Relaxed structures: HfTiPtS6

In HfTiPtS6, every Ti atom was replaced by Zr, Nb or Mo. Each began in the structure of HfTiPtS6, and the atoms and the lattice relaxed within its symmetry.

HfTiPtS6 (P3m1), relaxed in LDA (VASP):
{"group": "P3m1", "cell": {"a": 3.483, "c": 15.961}, "sites": [["Hf", "1a", 0, 0, 0.6631], ["Pt", "1a", 0, 0, 0.3275], ["S", "1b", "1/3", "2/3", 0.0946], ["S", "1b", "1/3", "2/3", 0.4051], ["S", "1b", "1/3", "2/3", 0.7558], ["S", "1c", "2/3", "1/3", 0.2503], ["S", "1c", "2/3", "1/3", 0.57], ["S", "1c", "2/3", "1/3", 0.9247], ["Ti", "1a", 0, 0, 0.0091]]}

HfTiPtS6 (P3m1), relaxed in BEEF-vdW (VASP):
{"group": "P3m1", "cell": {"a": 3.563, "c": 18.274}, "sites": [["Hf", "1a", 0, 0, 0.6648], ["Pt", "1a", 0, 0, 0.3303], ["S", "1b", "1/3", "2/3", 0.0794], ["S", "1b", "1/3", "2/3", 0.399], ["S", "1b", "1/3", "2/3", 0.7459], ["S", "1c", "2/3", "1/3", 0.2617], ["S", "1c", "2/3", "1/3", 0.5836], ["S", "1c", "2/3", "1/3", 0.9304], ["Ti", "1a", 0, 0, 0.0049]]}

HfTiPtS6 (P3m1), relaxed in r2SCAN+rVV10+SOC (our DFT code):
{"group": "P3m1", "cell": {"a": 3.532, "c": 16.887}, "sites": [["Hf", "1a", 0, 0, 0.6636], ["Pt", "1a", 0, 0, 0.3295], ["S", "1b", "1/3", "2/3", 0.0873], ["S", "1b", "1/3", "2/3", 0.4029], ["S", "1b", "1/3", "2/3", 0.7512], ["S", "1c", "2/3", "1/3", 0.2561], ["S", "1c", "2/3", "1/3", 0.5758], ["S", "1c", "2/3", "1/3", 0.9266], ["Ti", "1a", 0, 0, 0.0069]]}

HfZrPtS6 (P3m1), relaxed in LDA (VASP):
{"group": "P3m1", "cell": {"a": 3.56, "c": 16.217}, "sites": [["Hf", "1a", 0, 0, 0.6587], ["Pt", "1a", 0, 0, 0.3328], ["S", "1b", "1/3", "2/3", 0.0998], ["S", "1b", "1/3", "2/3", 0.4061], ["S", "1b", "1/3", "2/3", 0.7477], ["S", "1c", "2/3", "1/3", 0.2594], ["S", "1c", "2/3", "1/3", 0.5693], ["S", "1c", "2/3", "1/3", 0.9178], ["Zr", "1a", 0, 0, 0.0086]]}

HfZrPtS6 (P3m1), relaxed in BEEF-vdW (VASP):
{"group": "P3m1", "cell": {"a": 3.639, "c": 18.363}, "sites": [["Hf", "1a", 0, 0, 0.6617], ["Pt", "1a", 0, 0, 0.3332], ["S", "1b", "1/3", "2/3", 0.0854], ["S", "1b", "1/3", "2/3", 0.3994], ["S", "1b", "1/3", "2/3", 0.7406], ["S", "1c", "2/3", "1/3", 0.2671], ["S", "1c", "2/3", "1/3", 0.5827], ["S", "1c", "2/3", "1/3", 0.9248], ["Zr", "1a", 0, 0, 0.0051]]}

HfNbPtS6 (P3m1), relaxed in r2SCAN+rVV10 (our DFT code):
{"group": "P3m1", "cell": {"a": 3.519, "c": 17.06}, "sites": [["Hf", "1a", 0, 0, 0.6622], ["Nb", "1a", 0, 0, 0.0069], ["Pt", "1a", 0, 0, 0.3309], ["S", "1b", "1/3", "2/3", 0.0928], ["S", "1b", "1/3", "2/3", 0.4039], ["S", "1b", "1/3", "2/3", 0.7493], ["S", "1c", "2/3", "1/3", 0.258], ["S", "1c", "2/3", "1/3", 0.5749], ["S", "1c", "2/3", "1/3", 0.921]]}

HfNbPtS6 (P3m1), relaxed in LDA (VASP):
{"group": "P3m1", "cell": {"a": 3.47, "c": 16.256}, "sites": [["Hf", "1a", 0, 0, 0.6612], ["Nb", "1a", 0, 0, 0.0085], ["Pt", "1a", 0, 0, 0.3302], ["S", "1b", "1/3", "2/3", 0.0997], ["S", "1b", "1/3", "2/3", 0.4068], ["S", "1b", "1/3", "2/3", 0.7527], ["S", "1c", "2/3", "1/3", 0.2539], ["S", "1c", "2/3", "1/3", 0.5695], ["S", "1c", "2/3", "1/3", 0.9174]]}

HfNbPtS6 (P3m1), relaxed in BEEF-vdW (VASP):
{"group": "P3m1", "cell": {"a": 3.545, "c": 18.471}, "sites": [["Hf", "1a", 0, 0, 0.6641], ["Nb", "1a", 0, 0, 0.0046], ["Pt", "1a", 0, 0, 0.3313], ["S", "1b", "1/3", "2/3", 0.0842], ["S", "1b", "1/3", "2/3", 0.3998], ["S", "1b", "1/3", "2/3", 0.7448], ["S", "1c", "2/3", "1/3", 0.263], ["S", "1c", "2/3", "1/3", 0.5834], ["S", "1c", "2/3", "1/3", 0.9249]]}

HfMoPtS6 (P3m1), unstable to distortion according to a learned potential, relaxed in rVV10 (our DFT code):
{"group": "P3m1", "cell": {"a": 3.537, "c": 16.825}, "sites": [["Hf", "1a", 0, 0, 0.6642], ["Mo", "1a", 0, 0, 0.0077], ["Pt", "1a", 0, 0, 0.328], ["S", "1b", "1/3", "2/3", 0.093], ["S", "1b", "1/3", "2/3", 0.4048], ["S", "1b", "1/3", "2/3", 0.7541], ["S", "1c", "2/3", "1/3", 0.2516], ["S", "1c", "2/3", "1/3", 0.5742], ["S", "1c", "2/3", "1/3", 0.9224]]}

HfMoPtS6 (P3m1), unstable to distortion according to a learned potential, relaxed in LDA (VASP):
{"group": "P3m1", "cell": {"a": 3.435, "c": 16.05}, "sites": [["Hf", "1a", 0, 0, 0.6641], ["Mo", "1a", 0, 0, 0.0095], ["Pt", "1a", 0, 0, 0.3261], ["S", "1b", "1/3", "2/3", 0.098], ["S", "1b", "1/3", "2/3", 0.4053], ["S", "1b", "1/3", "2/3", 0.758], ["S", "1c", "2/3", "1/3", 0.2476], ["S", "1c", "2/3", "1/3", 0.5703], ["S", "1c", "2/3", "1/3", 0.921]]}

HfMoPtS6 (P3m1), unstable to distortion according to a learned potential, relaxed in BEEF-vdW (VASP):
{"group": "P3m1", "cell": {"a": 3.513, "c": 18.378}, "sites": [["Hf", "1a", 0, 0, 0.6656], ["Mo", "1a", 0, 0, 0.0052], ["Pt", "1a", 0, 0, 0.3292], ["S", "1b", "1/3", "2/3", 0.0829], ["S", "1b", "1/3", "2/3", 0.399], ["S", "1b", "1/3", "2/3", 0.7474], ["S", "1c", "2/3", "1/3", 0.2595], ["S", "1c", "2/3", "1/3", 0.5837], ["S", "1c", "2/3", "1/3", 0.9274]]}

HfMoPtS6 (P3m1), unstable to distortion according to a learned potential, relaxed in r2SCAN+rVV10+SOC (our DFT code):
{"group": "P3m1", "cell": {"a": 3.482, "c": 16.922}, "sites": [["Hf", "1a", 0, 0, 0.6647], ["Mo", "1a", 0, 0, 0.0076], ["Pt", "1a", 0, 0, 0.3276], ["S", "1b", "1/3", "2/3", 0.0915], ["S", "1b", "1/3", "2/3", 0.4026], ["S", "1b", "1/3", "2/3", 0.7534], ["S", "1c", "2/3", "1/3", 0.253], ["S", "1c", "2/3", "1/3", 0.576], ["S", "1c", "2/3", "1/3", 0.9236]]}

HfNbPtS6 (P3m1), held on the lattice of HfTiPtS6, relaxed in r2SCAN+rVV10 (our DFT code):
{"group": "P3m1", "cell": {"a": 3.534, "c": 16.869}, "sites": [["Hf", "1a", 0, 0, 0.6619], ["Nb", "1a", 0, 0, 0.0073], ["Pt", "1a", 0, 0, 0.3308], ["S", "1b", "1/3", "2/3", 0.0938], ["S", "1b", "1/3", "2/3", 0.4041], ["S", "1b", "1/3", "2/3", 0.7496], ["S", "1c", "2/3", "1/3", 0.2576], ["S", "1c", "2/3", "1/3", 0.5741], ["S", "1c", "2/3", "1/3", 0.9208]]}

HfNbPtS6 (P3m1), held on the lattice of HfTiPtS6, relaxed in rVV10 (our DFT code):
{"group": "P3m1", "cell": {"a": 3.581, "c": 16.751}, "sites": [["Hf", "1a", 0, 0, 0.6617], ["Nb", "1a", 0, 0, 0.0073], ["Pt", "1a", 0, 0, 0.331], ["S", "1b", "1/3", "2/3", 0.0952], ["S", "1b", "1/3", "2/3", 0.4064], ["S", "1b", "1/3", "2/3", 0.7507], ["S", "1c", "2/3", "1/3", 0.2557], ["S", "1c", "2/3", "1/3", 0.5725], ["S", "1c", "2/3", "1/3", 0.9195]]}

HfNbPtS6 (P3m1), held on the lattice of HfTiPtS6, relaxed in LDA (VASP):
{"group": "P3m1", "cell": {"a": 3.484, "c": 15.956}, "sites": [["Hf", "1a", 0, 0, 0.6607], ["Nb", "1a", 0, 0, 0.0089], ["Pt", "1a", 0, 0, 0.3303], ["S", "1b", "1/3", "2/3", 0.1014], ["S", "1b", "1/3", "2/3", 0.4076], ["S", "1b", "1/3", "2/3", 0.7534], ["S", "1c", "2/3", "1/3", 0.2533], ["S", "1c", "2/3", "1/3", 0.5677], ["S", "1c", "2/3", "1/3", 0.9167]]}

HfNbPtS6 (P3m1), held on the lattice of HfTiPtS6, relaxed in BEEF-vdW (VASP):
{"group": "P3m1", "cell": {"a": 3.563, "c": 18.27}, "sites": [["Hf", "1a", 0, 0, 0.6636], ["Nb", "1a", 0, 0, 0.0053], ["Pt", "1a", 0, 0, 0.3311], ["S", "1b", "1/3", "2/3", 0.0854], ["S", "1b", "1/3", "2/3", 0.3997], ["S", "1b", "1/3", "2/3", 0.7447], ["S", "1c", "2/3", "1/3", 0.2626], ["S", "1c", "2/3", "1/3", 0.5824], ["S", "1c", "2/3", "1/3", 0.9252]]}
